Relaxed structures: Rb2KRhF6

In Rb2KRhF6, one K atom in 4 was replaced by Ag or Tl. All runs used one cell of 40 atoms, in which the atoms and the lattice relaxed.

Rb2KRhF6 (Fm-3m), relaxed in r2SCAN+rVV10+SOC:
{"group": "Fm-3m", "cell": {"a": 8.839}, "sites": [["F", "24e", 0, 0, 0.2766], ["K", "4a", 0, 0, 0], ["Rb", "8c", 0.25, 0.25, 0.25], ["Rh", "4b", 0, 0, 0.5]]}

Ag substituting for K in Rb2KRhF6 (Fm-3m), 1 in 4, relaxed in HSE06:
{"group": "Pm-3m", "cell": {"a": 8.924}, "sites": [["Ag", "1a", 0, 0, 0], ["F", "6e", 0, 0, 0.2766], ["F", "6f", 0.2792, 0.5, 0.5], ["F", "12h", 0, 0.2206, 0.5], ["K", "3c", 0, 0.5, 0.5], ["Rb", "8g", 0.2488, 0.2488, 0.2488], ["Rh", "1b", 0.5, 0.5, 0.5], ["Rh", "3d", 0, 0, 0.5]]}

Ag substituting for K in Rb2KRhF6 (Fm-3m), 1 in 4, relaxed in PBEsol:
{"group": "Pm-3m", "cell": {"a": 8.816}, "sites": [["Ag", "1a", 0, 0, 0], ["F", "6e", 0, 0, 0.2726], ["F", "6f", 0.2765, 0.5, 0.5], ["F", "12h", 0, 0.2232, 0.5], ["K", "3c", 0, 0.5, 0.5], ["Rb", "8g", 0.2485, 0.2485, 0.2485], ["Rh", "1b", 0.5, 0.5, 0.5], ["Rh", "3d", 0, 0, 0.5]]}

Ag substituting for K in Rb2KRhF6 (Fm-3m), 1 in 4, relaxed in r2SCAN:
{"group": "Pm-3m", "cell": {"a": 8.844}, "sites": [["Ag", "1a", 0, 0, 0], ["F", "6e", 0, 0, 0.2729], ["F", "6f", 0.2766, 0.5, 0.5], ["F", "12h", 0, 0.2231, 0.5], ["K", "3c", 0, 0.5, 0.5], ["Rb", "8g", 0.2486, 0.2486, 0.2486], ["Rh", "1b", 0.5, 0.5, 0.5], ["Rh", "3d", 0, 0, 0.5]]}

Ag substituting for K in Rb2KRhF6 (Fm-3m), 1 in 4, relaxed in r2SCAN+rVV10+SOC:
{"group": "Pm-3m", "cell": {"a": 8.782}, "sites": [["Ag", "1a", 0, 0, 0], ["F", "6e", 0, 0, 0.2717], ["F", "6f", 0.2756, 0.5, 0.5], ["F", "12h", 0, 0.2241, 0.5], ["K", "3c", 0, 0.5, 0.5], ["Rb", "8g", 0.2486, 0.2486, 0.2486], ["Rh", "1b", 0.5, 0.5, 0.5], ["Rh", "3d", 0, 0, 0.5]]}

Tl substituting for K in Rb2KRhF6 (Fm-3m), 1 in 4, relaxed in HSE06:
{"group": "Pm-3m", "cell": {"a": 9.034}, "sites": [["F", "6e", 0, 0, 0.2825], ["F", "6f", 0.2811, 0.5, 0.5], ["F", "12h", 0, 0.2191, 0.5], ["K", "3c", 0, 0.5, 0.5], ["Rb", "8g", 0.2509, 0.2509, 0.2509], ["Rh", "1b", 0.5, 0.5, 0.5], ["Rh", "3d", 0, 0, 0.5], ["Tl", "1a", 0, 0, 0]]}

Tl substituting for K in Rb2KRhF6 (Fm-3m), 1 in 4, relaxed in PBEsol:
{"group": "Pm-3m", "cell": {"a": 8.933}, "sites": [["F", "6e", 0, 0, 0.2796], ["F", "6f", 0.2786, 0.5, 0.5], ["F", "12h", 0, 0.2216, 0.5], ["K", "3c", 0, 0.5, 0.5], ["Rb", "8g", 0.2508, 0.2508, 0.2508], ["Rh", "1b", 0.5, 0.5, 0.5], ["Rh", "3d", 0, 0, 0.5], ["Tl", "1a", 0, 0, 0]]}

Tl substituting for K in Rb2KRhF6 (Fm-3m), 1 in 4, relaxed in r2SCAN:
{"group": "Pm-3m", "cell": {"a": 8.958}, "sites": [["F", "6e", 0, 0, 0.2799], ["F", "6f", 0.2786, 0.5, 0.5], ["F", "12h", 0, 0.2217, 0.5], ["K", "3c", 0, 0.5, 0.5], ["Rb", "8g", 0.2508, 0.2508, 0.2508], ["Rh", "1b", 0.5, 0.5, 0.5], ["Rh", "3d", 0, 0, 0.5], ["Tl", "1a", 0, 0, 0]]}

Tl substituting for K in Rb2KRhF6 (Fm-3m), 1 in 4, relaxed in r2SCAN+rVV10+SOC:
{"group": "Pm-3m", "cell": {"a": 8.893}, "sites": [["F", "6e", 0, 0, 0.2788], ["F", "6f", 0.2775, 0.5, 0.5], ["F", "12h", 0, 0.2228, 0.5], ["K", "3c", 0, 0.5, 0.5], ["Rb", "8g", 0.2508, 0.2508, 0.2508], ["Rh", "1b", 0.5, 0.5, 0.5], ["Rh", "3d", 0, 0, 0.5], ["Tl", "1a", 0, 0, 0]]}
